Relaxed structures: TaNbN2

Superlattices of TaNbN2 and TaNbC2 were built with (0001) interfaces. Each has n planes of N and then n of C, and n was varied. Each stands free: its atoms and lattice relaxed, so the two kinds of layer share one in-plane lattice. The two pure crystals are given unstrained, in the same structure.

TaNbCN (P3m1), 2 + 2 superlattice, relaxed in PBEsol (Quantum ESPRESSO):
{"group": "P3m1", "cell": {"a": 3.013, "c": 10.872}, "sites": [["C", "1a", 0, 0, 0.2474], ["C", "1a", 0, 0, 0.5018], ["N", "1a", 0, 0, 0.7539], ["N", "1a", 0, 0, 0.9971], ["Nb", "1b", "1/3", "2/3", 0.3751], ["Nb", "1c", "2/3", "1/3", 0.6204], ["Ta", "1b", "1/3", "2/3", 0.8745], ["Ta", "1c", "2/3", "1/3", 0.1299]]}

TaNbCN (P3m1), 4 + 4 superlattice, relaxed in PBEsol (Quantum ESPRESSO):
{"group": "P3m1", "cell": {"a": 3.017, "c": 21.694}, "sites": [["C", "1a", 0, 0, 0.1243], ["C", "1a", 0, 0, 0.2501], ["C", "1a", 0, 0, 0.3756], ["C", "1a", 0, 0, 0.5005], ["N", "1a", 0, 0, 0.6249], ["N", "1a", 0, 0, 0.7494], ["N", "1a", 0, 0, 0.8758], ["N", "1a", 0, 0, 0.9994], ["Nb", "1b", "1/3", "2/3", 0.1888], ["Nb", "1b", "1/3", "2/3", 0.6865], ["Nb", "1c", "2/3", "1/3", 0.3126], ["Nb", "1c", "2/3", "1/3", 0.8121], ["Ta", "1b", "1/3", "2/3", 0.4364], ["Ta", "1b", "1/3", "2/3", 0.9383], ["Ta", "1c", "2/3", "1/3", 0.0661], ["Ta", "1c", "2/3", "1/3", 0.5591]]}

TaNbC2 (P-3m1), relaxed in PBEsol (Quantum ESPRESSO):
{"group": "P-3m1", "cell": {"a": 3.086, "c": 10.614}, "sites": [["C", "1a", 0, 0, 0], ["C", "1b", 0, 0, 0.5], ["C", "2c", 0, 0, 0.2494], ["Nb", "2d", "1/3", "2/3", 0.3749], ["Ta", "2d", "1/3", "2/3", 0.875]]}
